Relaxed structures: Ba2FeTaO6

In Ba2FeTaO6, every Fe atom was replaced by Al or Ru. Each began in the structure of Ba2FeTaO6, and the atoms and the lattice relaxed within its symmetry.

Ba2FeTaO6 (P4/mmm), spin-polarized, not the ground state, relaxed in PBE (CP2K):
{"group": "P4/mmm", "cell": {"a": 4.031, "c": 8.55}, "sites": [["Ba", "2h", 0.5, 0.5, 0.2697], ["Fe", "1b", 0, 0, 0.5], ["O", "2e", 0, 0.5, 0.5], ["O", "2f", 0, 0.5, 0], ["O", "2g", 0, 0, 0.2295], ["Ta", "1a", 0, 0, 0]]}

Ba2AlTaO6 (P4/mmm), relaxed in PBE (CP2K):
{"group": "P4/mmm", "cell": {"a": 4.03, "c": 8.168}, "sites": [["Al", "1b", 0, 0, 0.5], ["Ba", "2h", 0.5, 0.5, 0.2723], ["O", "2e", 0, 0.5, 0.5], ["O", "2f", 0, 0.5, 0], ["O", "2g", 0, 0, 0.2416], ["Ta", "1a", 0, 0, 0]]}

Ba2RuTaO6 (P4/mmm), spin-polarized, relaxed in PBE (CP2K):
{"group": "P4/mmm", "cell": {"a": 4.106, "c": 8.169}, "sites": [["Ba", "2h", 0.5, 0.5, 0.2686], ["O", "2e", 0, 0.5, 0.5], ["O", "2f", 0, 0.5, 0], ["O", "2g", 0, 0, 0.2391], ["Ru", "1b", 0, 0, 0.5], ["Ta", "1a", 0, 0, 0]]}

Ba2AlTaO6 (P4/mmm), held on the lattice of Ba2FeTaO6, relaxed in PBEsol (VASP):
{"group": "P4/mmm", "cell": {"a": 3.982, "c": 8.282}, "sites": [["Al", "1b", 0, 0, 0.5], ["Ba", "2h", 0.5, 0.5, 0.2756], ["O", "2e", 0, 0.5, 0.5], ["O", "2f", 0, 0.5, 0], ["O", "2g", 0, 0, 0.2416], ["Ta", "1a", 0, 0, 0]]}

Ba2AlTaO6 (P4/mmm), held on the lattice of Ba2FeTaO6, relaxed in PBE (CP2K):
{"group": "P4/mmm", "cell": {"a": 4.031, "c": 8.552}, "sites": [["Al", "1b", 0, 0, 0.5], ["Ba", "2h", 0.5, 0.5, 0.2725], ["O", "2e", 0, 0.5, 0.5], ["O", "2f", 0, 0.5, 0], ["O", "2g", 0, 0, 0.2336], ["Ta", "1a", 0, 0, 0]]}
